Computed properties of Y2NiSi3 (P-6m2)

This crystal was built from Nd2NiSi3 (P-6m2) by replacing Nd by Y.

Method
The geometry is from PBEsol (VASP, 500 eV cutoff) under symmetry constraints. Values from the machine-learned potential PET-OMat-S follow a separate relaxation.

Computing times, on virtual CPUs of a shared server
Method | k-points | One run
PBEsol (VASP) | 12×12×5 | 2.2 min on 1 CPU
PET-OMat-S | n/a | under 1 s on 1 CPU
One run is the wall time to compute the 6-atom cell from scratch, at fixed geometry with those k-points, plus any analysis of its bands, orbitals and charges, which differs between methods.

The density of states is a broadened average over interpolated bands, and can be 20% or more from the value at the Fermi level itself. The properties listed below are for a state with no moment on Ni.

Properties
Property | PBEsol | PET-OMat-S
Formation energy (eV/atom) | −0.769 | −0.714
Volume per atom (Å³) | 17.98 | 18.50
Bulk modulus (GPa) | n/a | 94
Density of states at E_F (states/eV per atom) | 0.75 | n/a

It has no band gap in PBEsol, and the states at the Fermi level are mainly Y d and Ni d.

Stability
At 0 K, PET-OMat-S finds no imaginary vibration in a supercell of 24 atoms.

Structure
The crystal is hexagonal (P-6m2). Its primitive cell in POSCAR format:
Y2NiSi3
1.0
3.9686 0 0
-1.9843 3.4369 0
0 0 7.9075
Si Ni Y
3 1 2
Direct
0 0 0.5
0.3333 0.6667 0
0.3333 0.6667 0.5
0 0 0
0.6667 0.3333 0.2436
0.6667 0.3333 0.7564